Computed properties of Ta4Pt (R-3m)

Ta4Pt was modelled from V4Pt (R-3m) by replacing V by Ta.

Structure relaxed by r2SCAN in our DFT code. Relaxed separately: the hybrid HSE06 (our DFT code), PBEsol (our DFT code) and the machine-learned potential PET-OMat-S.

Computing times, on virtual CPUs of a shared AMD EPYC server
Method | k-points | One run
r2SCAN (our DFT code) | 10×10×10 | 60 s on 1 CPU
r2SCAN (VASP) | 10×10×10 | not given
PBEsol (our DFT code) | 10×10×10 | 38 s on 1 CPU
MS1 (VASP) | 10×10×10 | not given
r2SCAN+SOC (our DFT code) | 10×10×10 | 94 s on 1 CPU
HSE06 (our DFT code) | 8×8×8 | 39 s on 6 CPUs
PET-OMat-S | n/a | under 1 s on 1 CPU
One run is the wall time to compute the 5-atom cell from scratch, at fixed geometry with those k-points, plus any analysis of its bands, orbitals and charges, which differs between methods.

HSE06 tends to make a metal's bands too wide and its moments too large, so a GGA is often nearer to measurement. The density of states is a broadened average over interpolated bands, and can be 20% or more from the value at the Fermi level itself.

Formation energy (eV/atom): r2SCAN gives −0.197, HSE06 gives −0.225, PBEsol gives −0.188, PET-OMat-S gives −0.193
Volume per atom (Å³): r2SCAN gives 17.33, HSE06 gives 17.30, PBEsol gives 17.03, PET-OMat-S gives 17.59
Bulk modulus (GPa): PBEsol gives 229, PET-OMat-S gives 210
Density of states at E_F (states/eV per atom): r2SCAN gives 0.96, HSE06 gives 0.79, PBEsol gives 0.99
Shear modulus (GPa): PBEsol gives 66, PET-OMat-S gives 58
Debye temperature from elasticity (K): PBEsol gives 250, PET-OMat-S gives 236
Highest phonon at Γ (cm⁻¹): r2SCAN gives 188, PBEsol gives 187, PET-OMat-S gives 176

It has no band gap in r2SCAN, and the states at the Fermi level are mainly Ta d. It has none in HSE06 either.

At 0 K, r2SCAN finds no imaginary vibration at the zone centre.

{"space_group": "R-3m (No. 166, hexagonal axes)", "abc_angstrom": [4.622, 4.622, 14.048], "angles": [90, 90, 120], "sites": [["Ta", "6c", 0, 0, 0.1988], ["Ta", "6c", 0, 0, 0.4013], ["Pt", "3a", 0, 0, 0]]}